Relaxed structures: Zn5SeTe4

In Zn5SeTe4, every Zn atom was replaced by Mg or Cd. Each began in the structure of Zn5SeTe4, and the atoms and the lattice relaxed within its symmetry.

Zn5SeTe4 (I-4), relaxed in PBEsol+D3 (SIESTA):
{"group": "I-4", "cell": {"a": 9.469, "c": 5.983}, "sites": [["Se", "2b", 0, 0, 0.5], ["Te", "8g", 0.1003, 0.2961, 0.0006], ["Zn", "2d", 0, 0.5, 0.75], ["Zn", "8g", 0.0952, 0.8091, 0.2668]]}

Mg5SeTe4 (I-4), relaxed in PBEsol+D3 (SIESTA):
{"group": "I-4", "cell": {"a": 9.985, "c": 6.31}, "sites": [["Mg", "2d", 0, 0.5, 0.75], ["Mg", "8g", 0.0949, 0.8096, 0.2666], ["Se", "2b", 0, 0, 0.5], ["Te", "8g", 0.1005, 0.2959, 0.0011]]}

Cd5SeTe4 (I-4), relaxed in PBEsol+D3 (SIESTA):
{"group": "I-4", "cell": {"a": 10.054, "c": 6.357}, "sites": [["Cd", "2d", 0, 0.5, 0.75], ["Cd", "8g", 0.0959, 0.8075, 0.2653], ["Se", "2b", 0, 0, 0.5], ["Te", "8g", 0.1, 0.2962, 0.0003]]}
